Relaxed structures: Hg3Zn5S8

One point defect at a time was put into Hg3Zn5S8: S vacancy (site 7 of 8); Hg vacancy (site 3 of 3). The perfect cell has 32 atoms. Its lattice was held, and the atoms relaxed.

Hg3Zn5S8 (Pm), relaxed in r2SCAN+rVV10:
{"group": "Pm", "cell": {"a": 6.866, "b": 3.895, "c": 12.859, "beta": 90.17}, "sites": [["Hg", "1a", 0.3489, 0, 0.4992], ["Hg", "1b", 0.1456, 0.5, 0.2428], ["Hg", "1b", 0.1602, 0.5, 0.7545], ["S", "1a", 0.3512, 0, 0.3038], ["S", "1a", 0.361, 0, 0.8205], ["S", "1a", 0.6717, 0, 0.0644], ["S", "1a", 0.6893, 0, 0.5712], ["S", "1b", 0.144, 0.5, 0.5588], ["S", "1b", 0.1659, 0.5, 0.0456], ["S", "1b", 0.8076, 0.5, 0.3174], ["S", "1b", 0.8141, 0.5, 0.8195], ["Zn", "1a", 0.3437, 0, 0.0012], ["Zn", "1a", 0.6673, 0, 0.2464], ["Zn", "1a", 0.6723, 0, 0.7534], ["Zn", "1b", 0.8269, 0.5, 0.5004], ["Zn", "1b", 0.8302, 0.5, 0.001]]}

A neutral S vacancy (site 7 of 8) in Hg3Zn5S8 (Pm), 32-atom cell, relaxed in r2SCAN:
31
Lattice="0 7.8321 0 -6.8918 3.916 -0.0086 0.0162 -3.916 12.9279" pbc="T T T"
Zn -1.123 7.832 0.015
S -4.363 1.923 2.31
S -1.238 3.916 2.322
S -4.363 5.909 2.31
S -1.207 0 2.38
Hg -5.661 3.916 3.14
Zn -2.225 1.97 3.165
Zn -2.225 5.863 3.165
Hg -5.76 7.832 3.183
S -2.126 1.987 5.55
S -2.126 5.845 5.55
S -5.727 3.916 5.691
S -5.824 7.832 5.717
Zn -1.058 0 5.923
Zn -1.108 3.916 6.503
Hg -4.443 1.884 6.675
Hg -4.443 5.948 6.675
S -1.077 3.916 8.866
S -4.503 2.197 9.115
S -4.503 5.635 9.115
Hg -0.534 0 9.229
Zn -2.375 2.29 9.873
Zn -2.375 5.542 9.873
Hg -5.352 7.832 9.867
S -2.235 -1.967 12.149
S -2.235 1.967 12.149
S -5.721 3.916 12.148
S -5.699 0 12.393
Zn -1.022 0 12.887
Zn -4.568 2.043 12.9
Zn -4.568 5.789 12.9

A neutral S vacancy (site 7 of 8) in Hg3Zn5S8 (Pm), 32-atom cell, relaxed in PBEsol:
31
Lattice="0 7.7847 0 -6.832 3.8924 -0.0073 0.0137 -3.8924 12.8331" pbc="T T T"
Zn -1.12 7.785 0.009
S -4.338 1.912 2.282
S -1.227 3.892 2.314
S -4.338 5.873 2.282
S -1.205 0 2.362
Zn -2.213 1.958 3.148
Hg -5.623 3.892 3.105
Zn -2.213 5.827 3.148
Hg -5.704 7.785 3.165
S -2.116 1.978 5.516
S -2.116 5.807 5.516
S -5.664 3.892 5.638
S -5.761 7.785 5.675
Zn -1.047 0 5.881
Zn -1.095 3.892 6.453
Hg -4.412 1.883 6.633
Hg -4.412 5.902 6.633
S -1.056 3.892 8.8
S -4.475 2.201 9.06
S -4.475 5.584 9.06
Hg -0.457 0 9.289
Zn -2.332 2.24 9.786
Zn -2.332 5.544 9.786
Hg -5.334 7.785 9.766
S -5.685 3.892 12.025
S -2.222 -1.952 12.065
S -2.222 1.952 12.065
S -5.656 0 12.286
Zn -1.027 0 12.801
Zn -4.533 2.026 12.786
Zn -4.533 5.758 12.786

A neutral S vacancy (site 7 of 8) in Hg3Zn5S8 (Pm), 32-atom cell, relaxed in r2SCAN+rVV10:
31
Lattice="0 7.7896 0 -6.8661 3.8948 -0.0103 0.0194 -3.8948 12.8593" pbc="T T T"
Zn -1.126 7.79 0.007
S -4.345 1.912 2.293
S -1.235 3.895 2.311
S -4.345 5.877 2.293
S -1.204 0 2.363
Hg -5.649 3.895 3.122
Zn -2.216 1.955 3.155
Zn -2.216 5.834 3.155
Hg -5.741 7.79 3.167
S -2.112 1.974 5.53
S -2.112 5.816 5.53
S -5.697 3.895 5.663
S -5.799 7.79 5.689
Zn -1.045 0 5.957
Zn -1.102 3.895 6.472
Hg -4.416 1.873 6.642
Hg -4.416 5.916 6.642
S -1.06 3.895 8.82
Hg -0.51 0 9.144
S -4.499 2.205 9.075
S -4.499 5.584 9.075
Zn -2.362 2.269 9.809
Zn -2.362 5.521 9.809
Hg -5.324 7.79 9.806
S -2.228 -1.951 12.079
S -2.228 1.951 12.079
S -5.704 3.895 12.053
S -5.681 0 12.326
Zn -1.017 0 12.817
Zn -4.551 2.033 12.821
Zn -4.551 5.757 12.821

A neutral Hg vacancy (site 3 of 3) in Hg3Zn5S8 (Pm), 32-atom cell, spin-polarized, relaxed in r2SCAN:
31
Lattice="0 7.8321 0 -6.8918 3.916 -0.0086 0.0162 -3.916 12.9279" pbc="T T T"
S -4.405 1.963 2.288
S -1.284 3.916 2.322
S -4.405 5.869 2.288
S -1.238 7.832 2.31
Hg -5.772 7.832 3.128
Zn -2.252 1.941 3.178
Hg -5.748 3.916 3.215
Zn -2.252 5.891 3.178
S -2.223 1.937 5.546
S -2.223 5.895 5.546
S -5.866 3.916 5.741
S -5.965 7.832 5.661
Zn -1.202 0 6.457
Zn -1.283 3.916 6.469
Hg -4.566 1.894 6.657
Hg -4.566 5.938 6.657
S -1.232 0 8.828
S -1.411 3.916 8.786
S -4.501 1.763 9.117
S -4.501 6.069 9.117
Zn -2.255 1.956 9.714
Hg -5.692 3.916 9.725
Zn -2.255 5.877 9.714
S -2.22 -1.966 12.084
S -2.22 1.966 12.084
S -5.68 0 12.195
S -5.703 3.916 12.314
Zn -4.513 1.907 12.84
Zn -1.04 3.916 12.837
Zn -4.513 5.925 12.84
Zn -1.132 0 12.869

A neutral Hg vacancy (site 3 of 3) in Hg3Zn5S8 (Pm), 32-atom cell, spin-polarized, relaxed in PBEsol (doubtful):
31
Lattice="0 7.7847 0 -6.832 3.8924 -0.0073 0.0137 -3.8924 12.8331" pbc="T T T"
S -4.378 1.953 2.273
S -1.275 3.892 2.3
S -4.378 5.831 2.273
S -1.228 7.785 2.295
Hg -5.723 7.785 3.108
Zn -2.234 1.93 3.162
Hg -5.702 3.892 3.197
Zn -2.234 5.854 3.162
S -2.205 1.929 5.518
S -2.205 5.855 5.518
S -5.902 7.785 5.615
S -5.808 3.892 5.705
Zn -1.194 0 6.429
Zn -1.266 3.892 6.457
Hg -4.525 1.884 6.621
Hg -4.525 5.901 6.621
S -1.226 0 8.778
S -1.3 3.892 8.75
S -4.498 1.719 9.061
S -4.498 6.066 9.061
Zn -2.254 1.976 9.613
Hg -5.613 3.892 9.634
Zn -2.254 5.809 9.613
S -2.21 -1.958 11.988
S -2.21 1.958 11.988
S -5.633 0 12.069
S -5.655 3.892 12.214
Zn -4.481 1.888 12.74
Zn -1.029 3.892 12.735
Zn -4.481 5.897 12.74
Zn -1.131 0 12.756

A neutral Hg vacancy (site 3 of 3) in Hg3Zn5S8 (Pm), 32-atom cell, spin-polarized, relaxed in r2SCAN+rVV10:
31
Lattice="0 7.7896 0 -6.8661 3.8948 -0.0103 0.0194 -3.8948 12.8593" pbc="T T T"
S -4.386 1.957 2.27
S -1.277 3.895 2.306
S -4.386 5.833 2.27
S -1.228 7.79 2.295
Hg -5.746 7.79 3.103
Zn -2.241 1.93 3.161
Hg -5.725 3.895 3.208
Zn -2.241 5.86 3.161
S -2.217 1.927 5.517
S -2.217 5.863 5.517
S -5.944 7.79 5.623
S -5.839 3.895 5.72
Zn -1.198 0 6.427
Zn -1.277 3.895 6.444
Hg -4.545 1.877 6.635
Hg -4.545 5.913 6.635
S -1.223 0 8.782
S -1.371 3.895 8.75
S -4.495 1.724 9.084
S -4.495 6.065 9.084
Zn -2.246 1.95 9.658
Hg -5.657 3.895 9.662
Zn -2.246 5.84 9.658
S -2.213 -1.956 12.019
S -2.213 1.956 12.019
S -5.662 0 12.092
S -5.681 3.895 12.247
Zn -1.127 0 12.794
Zn -4.498 1.889 12.762
Zn -1.029 3.895 12.763
Zn -4.498 5.9 12.762
